Relaxed structures: Ru2Rh3Pt4

Films of Ru2Rh3Pt4 with (100) faces were cut to different thicknesses. Each has the bulk's composition, and bare surfaces. Indices refer to the conventional cell of the ordered crystal (C2/m). The in-plane lattice was held at the bulk's, and all atoms relaxed.

The (100) surface of Ru2Rh3Pt4 (C2/m), 5.5 Å film, relaxed in r2SCAN:
9
Lattice="3.8407 0 0 0 6.1417 0 0 0 17.8268" pbc="T T F"
Pt 1.92 3.258 6.586
Ru 0 4.968 7.251
Rh 1.92 0.53 7.688
Pt 0 2.409 8.222
Rh 1.92 4.327 8.913
Pt 0 0.103 9.605
Rh 1.92 1.982 10.139
Ru 0 3.685 10.576
Pt 1.92 5.395 11.241

The (100) surface of Ru2Rh3Pt4 (C2/m), 5.5 Å film, relaxed in PBEsol:
9
Lattice="3.8222 0 0 0 6.1037 0 0 0 17.8268" pbc="T T F"
Pt 1.911 3.223 6.6
Ru 0 4.931 7.251
Rh 1.911 0.54 7.698
Pt 0 2.401 8.237
Rh 1.911 4.3 8.913
Pt 0 0.095 9.59
Rh 1.911 1.956 10.129
Ru 0 3.669 10.576
Pt 1.911 5.377 11.227

The (100) surface of Ru2Rh3Pt4 (C2/m), 16.4 Å film, relaxed in r2SCAN:
27
Lattice="3.8407 0 0 0 6.1417 0 0 0 28.7273" pbc="T T F"
Pt 1.92 3.214 6.567
Ru 0 4.937 7.199
Rh 1.92 0.548 7.656
Pt 0 2.467 8.262
Rh 1.92 4.348 8.889
Pt 0 0.036 9.495
Rh 1.92 1.948 10.126
Ru 0 3.681 10.754
Pt 1.92 5.505 11.305
Pt 0 1.326 11.942
Ru 1.92 3.144 12.487
Rh 0 4.898 13.107
Pt 1.92 0.705 13.795
Rh 0 2.511 14.364
Pt 1.92 4.318 14.933
Rh 0 0.124 15.621
Ru 1.92 1.879 16.24
Pt 0 3.697 16.785
Pt 1.92 5.659 17.422
Ru 0 1.342 17.974
Rh 1.92 3.075 18.601
Pt 0 4.987 19.233
Rh 1.92 0.675 19.838
Pt 0 2.556 20.465
Rh 1.92 4.474 21.071
Ru 0 0.086 21.529
Pt 1.92 1.809 22.16

The (100) surface of Ru2Rh3Pt4 (C2/m), 16.4 Å film, relaxed in PBEsol:
27
Lattice="3.8222 0 0 0 6.1037 0 0 0 28.7273" pbc="T T F"
Pt 1.911 3.186 6.606
Ru 0 4.904 7.226
Rh 1.911 0.561 7.69
Pt 0 2.459 8.294
Rh 1.911 4.328 8.924
Pt 0 0.036 9.513
Rh 1.911 1.933 10.144
Ru 0 3.664 10.767
Pt 1.911 5.478 11.325
Pt 0 1.319 11.952
Ru 1.911 3.123 12.5
Rh 0 4.873 13.118
Pt 1.911 0.699 13.795
Rh 0 2.496 14.364
Pt 1.911 4.292 14.932
Rh 0 0.118 15.609
Ru 1.911 1.868 16.228
Pt 0 3.673 16.775
Pt 1.911 5.617 17.402
Ru 0 1.327 17.96
Rh 1.911 3.059 18.584
Pt 0 4.956 19.214
Rh 1.911 0.664 19.803
Pt 0 2.533 20.434
Rh 1.911 4.431 21.037
Ru 0 0.088 21.501
Pt 1.911 1.806 22.121

The (100) surface of Ru2Rh3Pt4 (C2/m), 21.8 Å film, relaxed in r2SCAN:
36
Lattice="3.8407 0 0 0 6.1417 0 0 0 34.1775" pbc="T T F"
Pt 1.92 3.21 6.552
Ru 0 4.936 7.183
Rh 1.92 0.55 7.639
Pt 0 2.469 8.248
Rh 1.92 4.35 8.873
Pt 0 0.034 9.479
Rh 1.92 1.949 10.108
Ru 0 3.678 10.745
Pt 1.92 5.505 11.29
Pt 0 1.321 11.927
Ru 1.92 3.141 12.469
Rh 0 4.887 13.092
Pt 1.92 0.7 13.782
Rh 0 2.507 14.345
Pt 1.92 4.309 14.92
Rh 0 0.118 15.596
Ru 1.92 1.868 16.224
Pt 0 3.699 16.776
Pt 1.92 5.65 17.402
Ru 0 1.34 17.953
Rh 1.92 3.089 18.582
Pt 0 5.04 19.257
Rh 1.92 0.701 19.832
Pt 0 2.507 20.395
Rh 1.92 4.462 21.085
Ru 0 0.067 21.708
Pt 1.92 1.887 22.251
Pt 0 3.844 22.887
Ru 1.92 5.671 23.433
Rh 0 1.259 24.07
Pt 1.92 3.174 24.698
Rh 0 4.999 25.304
Pt 1.92 0.739 25.929
Rh 0 2.658 26.539
Ru 1.92 4.413 26.994
Pt 0 6.14 27.626

The (100) surface of Ru2Rh3Pt4 (C2/m), 21.8 Å film, relaxed in PBEsol:
36
Lattice="3.8222 0 0 0 6.1037 0 0 0 34.1775" pbc="T T F"
Pt 1.911 3.186 6.607
Ru 0 4.907 7.227
Rh 1.911 0.565 7.69
Pt 0 2.463 8.295
Rh 1.911 4.333 8.923
Pt 0 0.037 9.514
Rh 1.911 1.937 10.142
Ru 0 3.665 10.772
Pt 1.911 5.481 11.325
Pt 0 1.317 11.952
Ru 1.911 3.123 12.497
Rh 0 4.867 13.119
Pt 1.911 0.697 13.796
Rh 0 2.495 14.361
Pt 1.911 4.288 14.934
Rh 0 0.115 15.599
Ru 1.911 1.862 16.226
Pt 0 3.679 16.779
Pt 1.911 5.613 17.399
Ru 0 1.326 17.952
Rh 1.911 3.073 18.578
Pt 0 5.003 19.244
Rh 1.911 0.693 19.816
Pt 0 2.491 20.381
Rh 1.911 4.425 21.059
Ru 0 0.065 21.68
Pt 1.911 1.871 22.225
Pt 0 3.811 22.852
Ru 1.911 5.627 23.406
Rh 0 1.251 24.036
Pt 1.911 3.151 24.663
Rh 0 4.959 25.254
Pt 1.911 0.725 25.882
Rh 0 2.623 26.487
Ru 1.911 4.385 26.951
Pt 0 0.002 27.57
